YMn2NbO6 (P21/c)

The starting structure is that of Ca2GdTaO6 (P21/c), with Ca replaced by Mn, Ta replaced by Nb, and Gd replaced by Y.

VASP relaxed the atoms and the lattice in PBE+U, with PBE PAW potentials (O, Mn_pv, Y_sv, Nb_pv), a 520 eV cutoff, Gaussian smearing of 0.05 eV, U = 3.9 eV on Mn d and 5×4×3 k-points along the computed cell's own vectors. r2SCAN was run once at that geometry, with no U, from the same starting spins. The spins are collinear and spin–orbit coupling is left out, so no moment has an orbital part. An atom's moment is the part within a sphere round it, so the atoms' moments needn't add up to the cell's. In a test, such moments on V to Ni lay typically 0.2 to 0.4 μB from measured ordered moments. In a test, a search of spin orders like the one below ended with antiparallel spins for three in four known antiferromagnets, and with parallel ones for seven in eight ferromagnets.

Computing times, on virtual CPUs of a shared Intel Xeon server
Method | k-points | Work | Runs | Total CPU time
PBE+U (VASP) | 5×4×3 | 1 cell of 20 atoms, relaxed | 6 | 2.2 h
r2SCAN (VASP) | 5×4×3 | 1 cell of 20 atoms, fixed geometry | 1 | 41 min
A total includes any relaxation, mostly from another method's geometry, and further runs for band edges, spin states, other properties or references, whose cells and meshes can differ.

A machine-learned potential finds that the relaxed structure, once disturbed, distorts and gains about 12 meV per atom or more. The PBE+U formation energy is against the pure elements, each relaxed by the same method but with no U on Mn. It includes the fitted corrections of Wang et al. (2021) that the Materials Project uses: −0.687 eV for each O and −1.668 eV for each Mn. In a test on known compounds, such values lay typically 0.05 eV per atom from measured enthalpies, and over 0.18 in one case of ten. It doesn't show whether the crystal is stable against other compounds.

The crystal is monoclinic (P21/c). Its 20-atom cell in fractional coordinates:
a, b, c = 5.485, 5.645, 9.73 Å; α, β, γ = 90°, 124.05°, 90°
O 0.7431 0.3396 0.5576
O 0.7431 0.1604 0.0576
O 0.2569 0.6604 0.4424
O 0.2569 0.8396 0.9424
O 0.3591 0.4157 0.7344
O 0.3591 0.0843 0.2344
O 0.6409 0.5843 0.2656
O 0.6409 0.9157 0.7656
O 0.073 0.307 0.921
O 0.073 0.193 0.421
O 0.927 0.693 0.079
O 0.927 0.807 0.579
Mn 0.26 0.0389 0.7569
Mn 0.26 0.4611 0.2569
Mn 0.74 0.9611 0.2431
Mn 0.74 0.5389 0.7431
Y 0.5 0 0.5
Y 0.5 0.5 0
Nb 0 0.5 0.5
Nb 0 0 0

Spin moments in μB, in the same order of atoms:
PBE+U: 0.01 0.01 −0.01 −0.01 −0.01 −0.01 0.01 0.01 0.01 0.01 −0.01 −0.01 4.59 4.59 −4.59 −4.59 0.00 0.00 0.00 0.00
r2SCAN: 0.01 0.01 −0.01 −0.01 −0.02 −0.02 0.02 0.02 0.01 0.01 −0.01 −0.01 4.50 4.50 −4.50 −4.50 0.00 0.00 0.00 0.00

Property | Method and value
Net spin moment of the 20-atom cell | PBE+U gives 0.00 μB, r2SCAN gives 0.00 μB
Formation energy | PBE+U gives −2.851 eV/atom
Volume | PBE+U gives 12.48 Å³ per atom

In PBE+U the state given has antiparallel spins that cancel, and a gap at the computed k-points. Its spins started with sizes of 5 μB on Mn. The crystal was first relaxed from a start with parallel spins, and two other patterns of signs were then tried at that geometry. The lower lay 14 meV per atom of Mn below the first state, so it was relaxed in its turn and is the one given. The first had parallel spins, with a net moment of 20.00 μB for this cell. An order that wasn't tried may lie lower. The relaxation kept the symmetry of the atoms and their starting spins. Any distortions of under 0.02 Å were then averaged out.